Crystal record: Nb4W2C5 (C2)

The starting structure is that of Nb6C5 (C2/m), with 1/3 of the Nb replaced by W in one ordered arrangement.

How was it computed?
Our DFT code relaxed the cell in r2SCAN, with our DFT code's soft PAW datasets, plane waves to 500 eV, Gaussian smearing of 0.1 eV. A copy was also relaxed with PBEsol (our DFT code), the machine-learned potential SevenNet-l3i5 and the hybrid HISS (our DFT code).

Computing times, on virtual CPUs of a shared AMD EPYC server
Method | k-points | One run
r2SCAN (our DFT code) | 7×7×7 | 1.7 min on 1 CPU
r2SCAN (VASP) | 7×7×7 | not given
PBEsol (our DFT code) | 7×7×7 | 65 s on 1 CPU
MVS (VASP) | 7×7×7 | not given
r2SCAN+SOC (our DFT code) | 7×7×7 | 2.3 min on 2 CPUs
HISS (our DFT code) | 7×7×7 | 83 s on 6 CPUs
HSE06 (our DFT code) | 7×7×7 | 78 s on 6 CPUs
SevenNet-l3i5 | n/a | under 1 s on 1 CPU
One run is the wall time to compute the 11-atom cell from scratch, at fixed geometry with those k-points, plus any analysis of its bands, orbitals and charges, which differs between methods.

The formation energy's elemental references include diamond-cubic C. HISS tends to make a metal's bands too wide and its moments too large, so a GGA is often nearer to measurement. HISS is a doubly range-separated hybrid on PBE, with exact exchange only at middle range. The density of states is a broadened average over interpolated bands, and can be 20% or more from the value at the Fermi level itself. The k-mesh alone can make changes of about 3% in the density of states, so its trend here is hardly resolved.

Where are the atoms?
The crystal is monoclinic, C2 (No. 5), with a = 5.407 Å, b = 9.499 Å, c = 5.379 Å, β = 109.5°. Its sites are C 2b (0, 0.502, 1/2), 2a (0, 0.330, 0), 2a (0, 0.663, 0), 2b (0, 0.165, 1/2), 2b (0, 0.835, 1/2); Nb 4c (0.239, 0.500, 0.262), 4c (0.242, 0.325, 0.746); W 4c (0.265, 0.178, 0.262).

What does the calculation predict?
Method | Formation energy (eV/atom) | Bulk modulus (GPa) | Density of states within 0.4 eV of E_F (states/eV per atom) | Shear modulus (GPa)
r2SCAN | −0.466 | n/a | 0.37 | n/a
PBEsol | −0.454 | 277 | 0.38 | 172
SevenNet-l3i5 | −0.332 | 230 | n/a | 94
HISS | n/a | n/a | 0.29 | n/a

What is known of its stability?
At 0 K, PBEsol finds no imaginary vibration at the zone centre.